Relaxed structures: La2WO6

Films of La2WO6 with (11-20) faces were cut to different thicknesses. Each has the bulk's composition, and bare surfaces. The in-plane lattice was held at the bulk's, and all atoms relaxed.

La2WO6 (R-3), relaxed in PBE (VASP):
{"group": "R-3", "cell": {"a": 6.414, "c": 15.583}, "sites": [["La", "6c", 0, 0, 0.2064], ["O", "18f", 0.0597, 0.4995, 0.5903], ["W", "3a", 0, 0, 0]]}

The (11-20) surface of La2WO6 (R-3), 6.4 Å film, relaxed in PBE (VASP):
18
Lattice="6.3789 0.0018 0 -0.0737 9.046 0 0 0 19.0388" pbc="T T F"
O 3.811 5.754 6.624
O 2.643 3.082 6.799
W 3.155 4.525 7.809
O 1.308 5.138 7.857
La 5.71 6.312 8.025
La 0.6 2.719 8.054
O 5.003 3.935 8.178
O 3.686 5.888 9.272
O 2.424 3.378 9.43
O 0.729 1.146 9.609
O 5.772 7.684 9.766
O 4.529 0.591 10.861
La 2.553 1.805 10.985
La 3.748 7.26 11.014
O 1.771 8.432 11.182
W 6.303 9.046 11.23
O 0.51 1.442 12.24
O 5.646 7.818 12.415

The (11-20) surface of La2WO6 (R-3), 9.6 Å film, relaxed in PBE (VASP):
27
Lattice="6.3789 0.0018 0 -0.0737 9.046 0 0 0 22.2491" pbc="T T F"
O 3.847 5.741 6.592
O 2.63 3.106 6.757
W 3.144 4.543 7.785
O 1.291 5.157 7.797
La 0.614 2.739 8.037
La 5.69 6.291 8.06
O 5.006 3.943 8.18
O 3.655 5.926 9.211
O 2.385 3.37 9.361
O 0.624 1.088 9.629
O 5.908 7.528 9.978
O 4.542 0.526 10.873
W 0 0 11.125
La 2.654 1.912 11.096
La 3.651 7.136 11.153
O 1.763 8.522 11.376
O 0.397 1.52 12.271
O 5.681 7.96 12.62
O 3.92 5.678 12.888
O 2.65 3.122 13.038
O 1.299 5.105 14.069
La 0.616 2.757 14.189
La 5.691 6.309 14.212
O 5.014 3.891 14.452
W 3.161 4.505 14.464
O 3.675 5.942 15.492
O 2.458 3.307 15.657

The (11-20) surface of La2WO6 (R-3), 12.8 Å film, relaxed in PBE (VASP):
36
Lattice="6.3789 0.0018 0 -0.0737 9.046 0 0 0 25.4594" pbc="T T F"
O 3.833 5.74 6.597
O 2.634 3.098 6.774
W 3.152 4.536 7.797
O 1.298 5.15 7.825
La 0.616 2.741 8.049
La 5.695 6.3 8.033
O 5.009 3.943 8.177
O 3.671 5.921 9.222
O 2.409 3.369 9.389
O 0.638 1.13 9.643
O 5.87 7.61 9.875
O 4.529 0.553 10.887
W 6.372 0.014 11.131
La 2.63 1.896 11.102
La 3.67 7.172 11.112
O 1.766 8.516 11.317
O 0.4 1.493 12.283
O 5.686 7.881 12.514
O 3.772 5.691 12.945
O 2.753 3.031 13.176
O 1.313 5.054 14.142
W 3.159 4.511 14.328
La 5.788 6.4 14.347
La 0.523 2.628 14.357
O 5.003 3.972 14.573
O 3.587 5.962 15.584
O 2.514 3.394 15.816
O 0.744 1.155 16.071
O 5.786 7.65 16.237
O 4.523 0.583 17.283
La 2.536 1.783 17.41
La 3.763 7.272 17.427
O 1.781 8.42 17.634
W -0.073 9.034 17.662
O 0.519 1.426 18.685
O 5.625 7.832 18.863
